Relaxed structures: TaW4Mo3

A uniaxial stress strained TaW4Mo3 along [010]. Positive strain is tensile. Indices refer to the conventional cell of the ordered crystal (Cmmm). The atoms and the rest of the lattice relaxed, so that the only stress is the imposed one.

TaW4Mo3 (Cmmm), relaxed in PBEsol (VASP):
{"group": "Cmmm", "cell": {"a": 3.163, "b": 4.483, "c": 17.826}, "sites": [["Mo", "2d", 0, 0, 0.5], ["Mo", "4l", 0, 0.5, 0.1278], ["Ta", "2a", 0, 0, 0], ["W", "4k", 0, 0, 0.2513], ["W", "4l", 0, 0.5, 0.3759]]}

TaW4Mo3 (Cmmm), -1% uniaxial strain along [010], relaxed in r2SCAN (VASP):
{"group": "Cmmm", "cell": {"a": 3.189, "b": 4.469, "c": 17.998}, "sites": [["Mo", "2d", 0, 0, 0.5], ["Mo", "4l", 0, 0.5, 0.1281], ["Ta", "2a", 0, 0, 0], ["W", "4k", 0, 0, 0.2516], ["W", "4l", 0, 0.5, 0.3758]]}

TaW4Mo3 (Cmmm), -1% uniaxial strain along [010], relaxed in PBEsol (VASP):
{"group": "Cmmm", "cell": {"a": 3.17, "b": 4.439, "c": 17.895}, "sites": [["Mo", "2d", 0, 0, 0.5], ["Mo", "4l", 0, 0.5, 0.1279], ["Ta", "2a", 0, 0, 0], ["W", "4k", 0, 0, 0.2513], ["W", "4l", 0, 0.5, 0.3759]]}

TaW4Mo3 (Cmmm), +1% uniaxial strain along [010], relaxed in r2SCAN (VASP):
{"group": "Cmmm", "cell": {"a": 3.176, "b": 4.559, "c": 17.863}, "sites": [["Mo", "2d", 0, 0, 0.5], ["Mo", "4l", 0, 0.5, 0.128], ["Ta", "2a", 0, 0, 0], ["W", "4k", 0, 0, 0.2514], ["W", "4l", 0, 0.5, 0.3758]]}

TaW4Mo3 (Cmmm), +1% uniaxial strain along [010], relaxed in PBEsol (VASP):
{"group": "Cmmm", "cell": {"a": 3.157, "b": 4.528, "c": 17.761}, "sites": [["Mo", "2d", 0, 0, 0.5], ["Mo", "4l", 0, 0.5, 0.1278], ["Ta", "2a", 0, 0, 0], ["W", "4k", 0, 0, 0.2512], ["W", "4l", 0, 0.5, 0.3759]]}

TaW4Mo3 (Cmmm), +2% uniaxial strain along [010], relaxed in r2SCAN (VASP):
{"group": "Cmmm", "cell": {"a": 3.169, "b": 4.604, "c": 17.801}, "sites": [["Mo", "2d", 0, 0, 0.5], ["Mo", "4l", 0, 0.5, 0.128], ["Ta", "2a", 0, 0, 0], ["W", "4k", 0, 0, 0.2513], ["W", "4l", 0, 0.5, 0.3758]]}

TaW4Mo3 (Cmmm), +2% uniaxial strain along [010], relaxed in PBEsol (VASP):
{"group": "Cmmm", "cell": {"a": 3.15, "b": 4.573, "c": 17.7}, "sites": [["Mo", "2d", 0, 0, 0.5], ["Mo", "4l", 0, 0.5, 0.1278], ["Ta", "2a", 0, 0, 0], ["W", "4k", 0, 0, 0.2511], ["W", "4l", 0, 0.5, 0.3759]]}

TaW4Mo3 (Cmmm), +2% uniaxial strain along [010], other dimensions held, relaxed in r2SCAN (VASP):
{"group": "Cmmm", "cell": {"a": 3.182, "b": 4.604, "c": 17.927}, "sites": [["Mo", "2d", 0, 0, 0.5], ["Mo", "4l", 0, 0.5, 0.1282], ["Ta", "2a", 0, 0, 0], ["W", "4k", 0, 0, 0.2514], ["W", "4l", 0, 0.5, 0.3758]]}

TaW4Mo3 (Cmmm), +2% uniaxial strain along [010], other dimensions held, relaxed in PBEsol (VASP):
{"group": "Cmmm", "cell": {"a": 3.163, "b": 4.573, "c": 17.826}, "sites": [["Mo", "2d", 0, 0, 0.5], ["Mo", "4l", 0, 0.5, 0.128], ["Ta", "2a", 0, 0, 0], ["W", "4k", 0, 0, 0.2513], ["W", "4l", 0, 0.5, 0.3759]]}
